Relaxed structures: Mn2FeCo

One point defect at a time was put into Mn2FeCo: Mn vacancy (site 2 of 2); Fe vacancy. The perfect cell has 32 atoms. Its lattice was held, and the atoms relaxed.

A neutral Mn vacancy (site 2 of 2) in Mn2FeCo (I-4m2), 32-atom cell, spin-polarized, relaxed in PBEsol (doubtful):
{"group": "P-4m2", "cell": {"a": 6.912, "c": 6.957}, "sites": [["Co", "1a", 0, 0, 0], ["Co", "1b", 0.5, 0.5, 0], ["Co", "2g", 0, 0.5, 0.0019], ["Co", "4i", 0.2498, 0.2498, 0.5], ["Fe", "4j", 0, 0.2491, 0.2496], ["Fe", "4k", 0.2535, 0.5, 0.7446], ["Mn", "1d", 0, 0, 0.5], ["Mn", "2g", 0, 0.5, 0.5005], ["Mn", "4h", 0.2509, 0.2509, 0], ["Mn", "4j", 0, 0.2483, 0.751], ["Mn", "4k", 0.2557, 0.5, 0.2564]]}

A neutral Fe vacancy in Mn2FeCo (I-4m2), 32-atom cell, spin-polarized, relaxed in PBEsol (doubtful):
{"group": "P-4m2", "cell": {"a": 6.912, "c": 6.957}, "sites": [["Co", "4j", 0, 0.2499, 0.2509], ["Co", "4k", 0.2507, 0.5, 0.7491], ["Fe", "1c", 0.5, 0.5, 0.5], ["Fe", "2g", 0, 0.5, 0.5005], ["Fe", "4h", 0.251, 0.251, 0], ["Mn", "1a", 0, 0, 0], ["Mn", "1b", 0.5, 0.5, 0], ["Mn", "2g", 0, 0.5, 0.9963], ["Mn", "4i", 0.2455, 0.2455, 0.5], ["Mn", "4j", 0, 0.2479, 0.7515], ["Mn", "4k", 0.2497, 0.5, 0.2487]]}
